Relaxed structures: MgPb5SSe5

In MgPb5SSe5, one Se atom in 10 (next to 6 Pb) was replaced by P or As. All runs used one cell of 24 atoms, in which the atoms and the lattice relaxed.

MgPb5SSe5 (P2/m), relaxed in r2SCAN:
{"group": "P2/m", "cell": {"a": 7.421, "b": 4.261, "c": 10.457, "beta": 90.19}, "sites": [["Mg", "1e", 0.5, 0.5, 0], ["Pb", "1a", 0, 0, 0], ["Pb", "2m", 0.3396, 0, 0.6671], ["Pb", "2n", 0.1765, 0.5, 0.3309], ["S", "1h", 0.5, 0.5, 0.5], ["Se", "1c", 0, 0, 0.5], ["Se", "2m", 0.3506, 0, 0.1483], ["Se", "2n", 0.1881, 0.5, 0.8413]]}

MgPb5SSe5 (P2/m), relaxed in PBEsol:
{"group": "P2/m", "cell": {"a": 7.335, "b": 4.216, "c": 10.339, "beta": 90.11}, "sites": [["Mg", "1e", 0.5, 0.5, 0], ["Pb", "1a", 0, 0, 0], ["Pb", "2m", 0.3401, 0, 0.6652], ["Pb", "2n", 0.1749, 0.5, 0.3296], ["S", "1h", 0.5, 0.5, 0.5], ["Se", "1c", 0, 0, 0.5], ["Se", "2m", 0.3507, 0, 0.1481], ["Se", "2n", 0.1859, 0.5, 0.8398]]}

P substituting for Se (next to 6 Pb) in MgPb5SSe5 (P2/m), 1 in 10, relaxed in r2SCAN:
{"group": "C2/m", "cell": {"a": 14.722, "b": 8.447, "c": 12.735, "beta": 124.98}, "sites": [["Mg", "4g", 0, 0.2553, 0], ["P", "2d", 0, 0.5, 0.5], ["Pb", "4i", 0.0846, 0.5, 0.3405], ["Pb", "4i", 0.0872, 0, 0.3316], ["Pb", "4i", 0.249, 0.5, 0.0056], ["Pb", "8j", 0.1649, 0.26, 0.6629], ["S", "4f", 0.25, 0.25, 0.5], ["Se", "2c", 0, 0, 0.5], ["Se", "4i", 0.1459, 0.5, 0.1489], ["Se", "4i", 0.1479, 0, 0.1452], ["Se", "8j", 0.0771, 0.2505, 0.8399]]}

P substituting for Se (next to 6 Pb) in MgPb5SSe5 (P2/m), 1 in 10, relaxed in PBEsol:
{"group": "C2/m", "cell": {"a": 14.559, "b": 8.362, "c": 12.605, "beta": 125.09}, "sites": [["Mg", "4g", 0, 0.255, 0], ["P", "2d", 0, 0.5, 0.5], ["Pb", "4i", 0.0851, 0.5, 0.3424], ["Pb", "4i", 0.0881, 0, 0.3335], ["Pb", "4i", 0.2489, 0.5, 0.0055], ["Pb", "8j", 0.1655, 0.2598, 0.6643], ["S", "4f", 0.25, 0.25, 0.5], ["Se", "2c", 0, 0, 0.5], ["Se", "4i", 0.1469, 0.5, 0.1503], ["Se", "4i", 0.1477, 0, 0.1447], ["Se", "8j", 0.0772, 0.2505, 0.8393]]}

P substituting for Se (next to 6 Pb) in MgPb5SSe5 (P2/m), 1 in 10, relaxed in HSE06:
{"group": "C2/m", "cell": {"a": 14.691, "b": 8.442, "c": 12.698, "beta": 124.91}, "sites": [["Mg", "4g", 0, 0.2557, 0], ["P", "2d", 0, 0.5, 0.5], ["Pb", "4i", 0.0846, 0.5, 0.3402], ["Pb", "4i", 0.0871, 0, 0.3312], ["Pb", "4i", 0.2492, 0.5, 0.0059], ["Pb", "8j", 0.165, 0.2601, 0.6627], ["S", "4f", 0.25, 0.25, 0.5], ["Se", "2c", 0, 0, 0.5], ["Se", "4i", 0.1459, 0.5, 0.1496], ["Se", "4i", 0.1483, 0, 0.1448], ["Se", "8j", 0.077, 0.2512, 0.8399]]}

As substituting for Se (next to 6 Pb) in MgPb5SSe5 (P2/m), 1 in 10, relaxed in r2SCAN:
{"group": "C2/m", "cell": {"a": 14.753, "b": 8.466, "c": 12.763, "beta": 124.99}, "sites": [["As", "2d", 0, 0.5, 0.5], ["Mg", "4g", 0, 0.2527, 0], ["Pb", "4i", 0.0852, 0.5, 0.3379], ["Pb", "4i", 0.0871, 0, 0.3318], ["Pb", "4i", 0.249, 0.5, 0.0041], ["Pb", "8j", 0.1674, 0.2561, 0.6649], ["S", "4f", 0.25, 0.25, 0.5], ["Se", "2c", 0, 0, 0.5], ["Se", "4i", 0.1449, 0.5, 0.1467], ["Se", "4i", 0.1481, 0, 0.1458], ["Se", "8j", 0.077, 0.25, 0.8405]]}

As substituting for Se (next to 6 Pb) in MgPb5SSe5 (P2/m), 1 in 10, relaxed in PBEsol:
{"group": "C2/m", "cell": {"a": 14.589, "b": 8.384, "c": 12.628, "beta": 125.07}, "sites": [["As", "2c", 0, 0, 0.5], ["Mg", "4g", 0, 0.2477, 0], ["Pb", "4i", 0.086, 0, 0.3393], ["Pb", "4i", 0.088, 0.5, 0.3339], ["Pb", "4i", 0.2489, 0, 0.0036], ["Pb", "8j", 0.168, 0.2443, 0.6664], ["S", "4f", 0.25, 0.25, 0.5], ["Se", "2d", 0, 0.5, 0.5], ["Se", "4i", 0.1456, 0, 0.1476], ["Se", "4i", 0.148, 0.5, 0.1456], ["Se", "8j", 0.0771, 0.2503, 0.8398]]}

As substituting for Se (next to 6 Pb) in MgPb5SSe5 (P2/m), 1 in 10, relaxed in HSE06:
{"group": "C2/m", "cell": {"a": 14.719, "b": 8.47, "c": 12.721, "beta": 124.88}, "sites": [["As", "2c", 0, 0, 0.5], ["Mg", "4g", 0, 0.2469, 0], ["Pb", "4i", 0.0852, 0, 0.3372], ["Pb", "4i", 0.0867, 0.5, 0.3315], ["Pb", "4i", 0.2494, 0, 0.0043], ["Pb", "8j", 0.1677, 0.2439, 0.6648], ["S", "4f", 0.25, 0.25, 0.5], ["Se", "2d", 0, 0.5, 0.5], ["Se", "4i", 0.1448, 0, 0.1477], ["Se", "4i", 0.1485, 0.5, 0.1455], ["Se", "8j", 0.0769, 0.2492, 0.8406]]}
